Relaxed structures: Cd5ZnSTe5

In Cd5ZnSTe5, every Zn atom was replaced by Mg or Hg. Each began in the structure of Cd5ZnSTe5, and the atoms and the lattice relaxed within its symmetry.

Cd5MgSTe5 (P3m1), relaxed in PBEsol:
{"group": "P3m1", "cell": {"a": 4.505, "c": 22.104}, "sites": [["Cd", "1a", 0, 0, 0.1706], ["Cd", "1a", 0, 0, 0.5127], ["Cd", "1a", 0, 0, 0.8258], ["Cd", "1c", "2/3", "1/3", 0.6531], ["Cd", "1c", "2/3", "1/3", 0.9981], ["Mg", "1c", "2/3", "1/3", 0.3403], ["S", "1a", 0, 0, 0.6268], ["Te", "1a", 0, 0, 0.2975], ["Te", "1a", 0, 0, 0.9528], ["Te", "1c", "2/3", "1/3", 0.1251], ["Te", "1c", "2/3", "1/3", 0.4666], ["Te", "1c", "2/3", "1/3", 0.7807]]}

Cd5HgSTe5 (P3m1), relaxed in PBEsol:
{"group": "P3m1", "cell": {"a": 4.515, "c": 22.142}, "sites": [["Cd", "1a", 0, 0, 0.169], ["Cd", "1a", 0, 0, 0.5135], ["Cd", "1a", 0, 0, 0.8256], ["Cd", "1c", "2/3", "1/3", 0.6535], ["Cd", "1c", "2/3", "1/3", 0.9973], ["Hg", "1c", "2/3", "1/3", 0.3416], ["S", "1a", 0, 0, 0.6276], ["Te", "1a", 0, 0, 0.296], ["Te", "1a", 0, 0, 0.9524], ["Te", "1c", "2/3", "1/3", 0.1242], ["Te", "1c", "2/3", "1/3", 0.4685], ["Te", "1c", "2/3", "1/3", 0.7809]]}
